Relaxed structures: Ga3P2As

In Ga3P2As, every Ga atom was replaced by B, Al or In. Each began in the structure of Ga3P2As, and the atoms and the lattice relaxed within its symmetry.

Ga3P2As (Cm), relaxed in LDA (CP2K):
{"group": "Cm", "cell": {"a": 14.374, "b": 3.859, "c": 9.222, "beta": 105.93}, "sites": [["As", "2a", 0.1801, 0, 0.4883], ["As", "2a", 0.2358, 0, 0.0958], ["Ga", "2a", 0.0529, 0, 0.616], ["Ga", "2a", 0.1067, 0, 0.2187], ["Ga", "2a", 0.2219, 0.5, 0.9352], ["Ga", "2a", 0.2827, 0.5, 0.5573], ["Ga", "2a", 0.392, 0, 0.2819], ["Ga", "2a", 0.444, 0, 0.8906], ["P", "2a", 0.0118, 0.5, 0.1524], ["P", "2a", 0.0671, 0.5, 0.7653], ["P", "2a", 0.3487, 0.5, 0.819], ["P", "2a", 0.4043, 0.5, 0.4316]]}

B3P2As (Cm), relaxed in PBEsol (VASP):
{"group": "Cm", "cell": {"a": 12.122, "b": 3.239, "c": 7.766, "beta": 106.16}, "sites": [["As", "2a", 0.1804, 0, 0.4888], ["As", "2a", 0.2355, 0, 0.0949], ["B", "2a", 0.0516, 0, 0.6172], ["B", "2a", 0.1046, 0, 0.217], ["B", "2a", 0.2215, 0.5, 0.9318], ["B", "2a", 0.2848, 0.5, 0.5588], ["B", "2a", 0.3936, 0, 0.2842], ["B", "2a", 0.4439, 0, 0.8907], ["P", "2a", 0.0114, 0.5, 0.1519], ["P", "2a", 0.0672, 0.5, 0.7653], ["P", "2a", 0.3487, 0.5, 0.8185], ["P", "2a", 0.4049, 0.5, 0.4329]]}

B3P2As (Cm), relaxed in LDA (CP2K):
{"group": "Cm", "cell": {"a": 12.031, "b": 3.213, "c": 7.707, "beta": 106.19}, "sites": [["As", "2a", 0.1804, 0, 0.4885], ["As", "2a", 0.2355, 0, 0.095], ["B", "2a", 0.0518, 0, 0.6169], ["B", "2a", 0.1048, 0, 0.2171], ["B", "2a", 0.2215, 0.5, 0.9324], ["B", "2a", 0.2845, 0.5, 0.5587], ["B", "2a", 0.3934, 0, 0.284], ["B", "2a", 0.444, 0, 0.8906], ["P", "2a", 0.0116, 0.5, 0.152], ["P", "2a", 0.0674, 0.5, 0.7653], ["P", "2a", 0.3485, 0.5, 0.8186], ["P", "2a", 0.4047, 0.5, 0.4328]]}

Al3P2As (Cm), relaxed in r2SCAN (VASP):
{"group": "Cm", "cell": {"a": 14.525, "b": 3.91, "c": 9.329, "beta": 105.73}, "sites": [["Al", "2a", 0.053, 0, 0.6158], ["Al", "2a", 0.1068, 0, 0.2191], ["Al", "2a", 0.2217, 0.5, 0.9361], ["Al", "2a", 0.2824, 0.5, 0.5574], ["Al", "2a", 0.3916, 0, 0.2817], ["Al", "2a", 0.4439, 0, 0.8903], ["As", "2a", 0.1802, 0, 0.488], ["As", "2a", 0.2359, 0, 0.0959], ["P", "2a", 0.012, 0.5, 0.1522], ["P", "2a", 0.0673, 0.5, 0.765], ["P", "2a", 0.3488, 0.5, 0.8191], ["P", "2a", 0.4044, 0.5, 0.4314]]}

Al3P2As (Cm), relaxed in PBEsol (VASP):
{"group": "Cm", "cell": {"a": 14.517, "b": 3.912, "c": 9.326, "beta": 105.69}, "sites": [["Al", "2a", 0.0528, 0, 0.6162], ["Al", "2a", 0.1066, 0, 0.2191], ["Al", "2a", 0.2217, 0.5, 0.9355], ["Al", "2a", 0.2826, 0.5, 0.5573], ["Al", "2a", 0.3917, 0, 0.2818], ["Al", "2a", 0.4438, 0, 0.8906], ["As", "2a", 0.1802, 0, 0.4882], ["As", "2a", 0.236, 0, 0.0958], ["P", "2a", 0.012, 0.5, 0.1522], ["P", "2a", 0.0671, 0.5, 0.7652], ["P", "2a", 0.349, 0.5, 0.8189], ["P", "2a", 0.4046, 0.5, 0.4312]]}

Al3P2As (Cm), relaxed in LDA (CP2K):
{"group": "Cm", "cell": {"a": 14.413, "b": 3.879, "c": 9.255, "beta": 105.75}, "sites": [["Al", "2a", 0.0531, 0, 0.6159], ["Al", "2a", 0.1068, 0, 0.219], ["Al", "2a", 0.2217, 0.5, 0.936], ["Al", "2a", 0.2824, 0.5, 0.5572], ["Al", "2a", 0.3916, 0, 0.2817], ["Al", "2a", 0.4438, 0, 0.8905], ["As", "2a", 0.1803, 0, 0.488], ["As", "2a", 0.2359, 0, 0.0959], ["P", "2a", 0.012, 0.5, 0.1523], ["P", "2a", 0.0671, 0.5, 0.7651], ["P", "2a", 0.3488, 0.5, 0.819], ["P", "2a", 0.4046, 0.5, 0.4315]]}

In3P2As (Cm), relaxed in r2SCAN (VASP):
{"group": "Cm", "cell": {"a": 15.649, "b": 4.215, "c": 10.055, "beta": 105.69}, "sites": [["As", "2a", 0.18, 0, 0.4879], ["As", "2a", 0.236, 0, 0.096], ["In", "2a", 0.0532, 0, 0.6158], ["In", "2a", 0.1071, 0, 0.2192], ["In", "2a", 0.2219, 0.5, 0.9363], ["In", "2a", 0.282, 0.5, 0.5569], ["In", "2a", 0.3914, 0, 0.2815], ["In", "2a", 0.4439, 0, 0.8906], ["P", "2a", 0.0121, 0.5, 0.1524], ["P", "2a", 0.0673, 0.5, 0.7652], ["P", "2a", 0.3488, 0.5, 0.8189], ["P", "2a", 0.4044, 0.5, 0.4313]]}

In3P2As (Cm), relaxed in PBEsol (VASP):
{"group": "Cm", "cell": {"a": 15.581, "b": 4.2, "c": 10.013, "beta": 105.68}, "sites": [["As", "2a", 0.18, 0, 0.488], ["As", "2a", 0.236, 0, 0.0959], ["In", "2a", 0.053, 0, 0.6161], ["In", "2a", 0.1069, 0, 0.2191], ["In", "2a", 0.2219, 0.5, 0.9359], ["In", "2a", 0.2822, 0.5, 0.5568], ["In", "2a", 0.3915, 0, 0.2817], ["In", "2a", 0.4438, 0, 0.8907], ["P", "2a", 0.0121, 0.5, 0.1524], ["P", "2a", 0.0672, 0.5, 0.7653], ["P", "2a", 0.3489, 0.5, 0.8188], ["P", "2a", 0.4045, 0.5, 0.4312]]}

In3P2As (Cm), relaxed in LDA (CP2K):
{"group": "Cm", "cell": {"a": 15.486, "b": 4.17, "c": 9.948, "beta": 105.75}, "sites": [["As", "2a", 0.18, 0, 0.4879], ["As", "2a", 0.2359, 0, 0.096], ["In", "2a", 0.0532, 0, 0.616], ["In", "2a", 0.107, 0, 0.2191], ["In", "2a", 0.222, 0.5, 0.9362], ["In", "2a", 0.2821, 0.5, 0.5567], ["In", "2a", 0.3914, 0, 0.2816], ["In", "2a", 0.4439, 0, 0.8906], ["P", "2a", 0.012, 0.5, 0.1524], ["P", "2a", 0.0672, 0.5, 0.7653], ["P", "2a", 0.3488, 0.5, 0.8189], ["P", "2a", 0.4044, 0.5, 0.4313]]}

Al3P2As (Cm), held on the lattice of Ga3P2As, relaxed in r2SCAN (VASP):
{"group": "Cm", "cell": {"a": 14.5, "b": 3.896, "c": 9.304, "beta": 105.97}, "sites": [["Al", "2a", 0.0531, 0, 0.6157], ["Al", "2a", 0.1069, 0, 0.2191], ["Al", "2a", 0.2218, 0.5, 0.936], ["Al", "2a", 0.2825, 0.5, 0.5573], ["Al", "2a", 0.3917, 0, 0.2816], ["Al", "2a", 0.444, 0, 0.8903], ["As", "2a", 0.1801, 0, 0.4883], ["As", "2a", 0.2358, 0, 0.0959], ["P", "2a", 0.012, 0.5, 0.1524], ["P", "2a", 0.0671, 0.5, 0.765], ["P", "2a", 0.3487, 0.5, 0.8192], ["P", "2a", 0.4043, 0.5, 0.4314]]}

Al3P2As (Cm), held on the lattice of Ga3P2As, relaxed in PBEsol (VASP):
{"group": "Cm", "cell": {"a": 14.464, "b": 3.886, "c": 9.282, "beta": 105.89}, "sites": [["Al", "2a", 0.0529, 0, 0.6162], ["Al", "2a", 0.1067, 0, 0.219], ["Al", "2a", 0.2219, 0.5, 0.9354], ["Al", "2a", 0.2827, 0.5, 0.5571], ["Al", "2a", 0.3918, 0, 0.2817], ["Al", "2a", 0.4438, 0, 0.8905], ["As", "2a", 0.18, 0, 0.4884], ["As", "2a", 0.2359, 0, 0.0959], ["P", "2a", 0.0119, 0.5, 0.1523], ["P", "2a", 0.067, 0.5, 0.7653], ["P", "2a", 0.3489, 0.5, 0.819], ["P", "2a", 0.4045, 0.5, 0.4312]]}

Al3P2As (Cm), held on the lattice of Ga3P2As, relaxed in LDA (CP2K):
{"group": "Cm", "cell": {"a": 14.37, "b": 3.862, "c": 9.219, "beta": 105.93}, "sites": [["Al", "2a", 0.0532, 0, 0.6159], ["Al", "2a", 0.1069, 0, 0.219], ["Al", "2a", 0.2218, 0.5, 0.9359], ["Al", "2a", 0.2825, 0.5, 0.5571], ["Al", "2a", 0.3916, 0, 0.2816], ["Al", "2a", 0.4438, 0, 0.8905], ["As", "2a", 0.1802, 0, 0.4882], ["As", "2a", 0.2358, 0, 0.0959], ["P", "2a", 0.0119, 0.5, 0.1524], ["P", "2a", 0.067, 0.5, 0.7652], ["P", "2a", 0.3487, 0.5, 0.8191], ["P", "2a", 0.4045, 0.5, 0.4314]]}
